Computed properties of Rb2KAlF6 (P-3m1)

This crystal was built from Rb2LiAlF6 (P-3m1) by replacing Li by K.

Structure relaxed by HSE06 in our DFT code. Also run on that structure: the hybrid DD-r2SCANH+SOC (our DFT code). Relaxed separately: r2SCAN (our DFT code) and the machine-learned potential SevenNet-l3i5.

Computing times, on virtual CPUs of a shared AMD EPYC server
Method | k-points | One run
HSE06 (our DFT code) | 5×5×6 | 28 s on 4 CPUs
r2SCAN (our DFT code) | 5×5×6 | 32 s on 1 CPU
mBEEF (VASP) | 5×5×6 | not given
revTPSS (VASP) | 5×5×6 | not given
DD-r2SCANH+SOC (our DFT code) | 3×3×3 | 3.9 min on 4 CPUs
HSE06+BSE (VASP) | 4×4×4 | not given
SevenNet-l3i5 | n/a | under 1 s on 1 CPU
One run is the wall time to compute the 10-atom cell from scratch, at fixed geometry with those k-points, plus any analysis of its bands, orbitals and charges, which differs between methods. One run of DD-r2SCANH+SOC (our DFT code) leaves out the run for its permittivity. The time of a method with +BSE in its name includes its semilocal bands and screening, but not the run whose gap it borrows.

An atom moved by 0.9 Å as the cell relaxed, so its bonds may not be those that it was built with. The cell's proportions changed by 27% as it relaxed. DD-r2SCANH is a dielectric-dependent global hybrid on r2SCAN, whose share of exact exchange is 1/ε∞. By the cell's electronic permittivity in r2SCAN, 1/ε∞ is 57.8%.

Trigonal, P-3m1 (No. 164), with a = 6.151 Å, c = 6.506 Å
K 1a (0, 0, 0)
F 6i (0.2772, 0.1386, 0.336)
Al 1b (0, 0, 1/2)
Rb 2d (1/3, 2/3, 0.376)

At 0 K, HSE06 finds it unstable, with imaginary vibration at the zone centre (down to 37i cm⁻¹), though r2SCAN finds no imaginary vibration at the zone centre.

Property | Method and value
Band gap (eV) | HSE06 gives 7.38, r2SCAN gives 6.41, DD-r2SCANH+SOC gives 11.96
Formation energy (eV/atom) | HSE06 gives −3.244, r2SCAN gives −3.379, SevenNet-l3i5 gives −3.168
Volume per atom (Å³) | HSE06 gives 21.32, r2SCAN gives 20.45, SevenNet-l3i5 gives 22.46
Bulk modulus (GPa) | SevenNet-l3i5 gives 11
Harmonic-mean electron mass (m_e) | r2SCAN gives 0.708
Shear modulus (GPa) | SevenNet-l3i5 gives 9
Debye temperature from elasticity (K) | SevenNet-l3i5 gives 211
Highest TO phonon at Γ (cm⁻¹) | HSE06 gives 584, r2SCAN gives 593, SevenNet-l3i5 gives 550

In HSE06 the gap is direct. Excitons were added by the Bethe-Salpeter equation (HSE06+BSE, in VASP), on r2SCAN bands moved rigidly to the gap of HSE06. In tests, such excitons' binding energies lay 10 to 90% above those of published calculations. The ions are held still. In a polar crystal their screening weakens the real binding, at times severalfold if it is well under 1 eV. The equation's k-mesh and limited bands can put its refractive index 5% off, or 10% near the absorption edge. HSE06's gap is often 1 to 3 eV too narrow in a wide-gap crystal, and about 1 eV in a thin film, which puts the excitons too low by as much, and an index up to 15% too high. In HSE06+BSE, the lowest direct exciton's binding energy is 1.88 eV, the lowest bright exciton's energy is 5.79 eV and the mean refractive index at 589 nm is 1.37. The binding energy counts from the smallest direct gap, and that exciton is dark or weak.

A sample of this composition has been made, with a cell that fits Fm-3m (Bäucker et al., 2022).